Ta2VGe6 (C222)

Ta2VGe6 was built from Ta2NbGe6 (C222) by replacing Nb by V.

Method
Our DFT code relaxed the cell in r2SCAN, with our DFT code's soft PAW datasets, plane waves to 500 eV, Gaussian smearing of 0.1 eV. A copy was also relaxed with the hybrid HSE06 (our DFT code) and PBEsol (our DFT code).

Computing times, on virtual CPUs of a shared AMD EPYC server
Method | k-points | One run
r2SCAN (our DFT code) | 8×8×5 | 2 min on 1 CPU
PBEsol (our DFT code) | 8×8×5 | 60 s on 1 CPU
r2SCAN+rVV10 (VASP) | 8×8×5 | not given
HSE06 (our DFT code) | 8×8×5 | 69 s on 8 CPUs
PBEsol+DMFT (w2dynamics) | 8×8×6 | not given
One run is the wall time to compute the 9-atom cell from scratch, at fixed geometry with those k-points, plus any analysis of its bands, orbitals and charges, which differs between methods. DMFT's k-points and times are for primitive cells, which can have fewer atoms, and one run covers its bands and all the iterations of its loop.

The resistivity is only the part that phonons cause in a perfect, ordered crystal, by the Boltzmann equation with harmonic phonons and no thermal expansion. In tests, half of 74 compounds measured 1.1 to 2 times r2SCAN's value, or 1.2 to 2.1 times PBEsol's, in part from their defects. A quarter measured more, carbides often several times as much, and a few about a third less than was computed. Spin-orbit coupling is left out, and can matter with Ta: in tests with Ta, W, Re, Ir and Pt, leaving it out put the resistivity 4 to 36% low. The mean over directions is the inverse of the mean conductivity, and is near a polycrystal's value. HSE06 tends to make a metal's bands too wide and its moments too large, so a GGA is often nearer to measurement.

Structure
The crystal is orthorhombic (C222). Its primitive cell in POSCAR format:
Ta2VGe6
1.0
2.4466 -4.2769 0
2.4466 4.2769 0
0 0 6.6846
Ge V Ta
6 1 2
Direct
0.6643 0.3357 0
0.3357 0.6643 0
0.8287 0.67 0.3271
0.1713 0.33 0.3271
0.67 0.8287 0.6729
0.33 0.1713 0.6729
0 0 0
0 0.5 0.663
0.5 0 0.337

Properties
Formation energy (eV/atom): r2SCAN gives −0.164, HSE06 gives −0.238, PBEsol gives −0.295
Volume per atom (Å³): r2SCAN gives 15.54, HSE06 gives 15.42, PBEsol gives 15.33
Resistivity from phonons at 300 K (mean over directions), in μΩ cm: r2SCAN gives 62.4, PBEsol gives 56.2
Bulk modulus (GPa): PBEsol gives 160

It has no band gap in r2SCAN, and the states at the Fermi level are mainly V d and Ta d. It has none in HSE06 either. Dynamical mean-field theory (PBEsol+DMFT in w2dynamics; U = 4.9 eV and J = 0.64 eV on V d) describes the paramagnet at 600 K. Such results depend on U and J. The paramagnet is a Fermi liquid. It has a mass enhancement of 1.2 and no large unscreened d moment.

Stability
At 0 K, r2SCAN finds no imaginary vibration in a supercell of 72 atoms.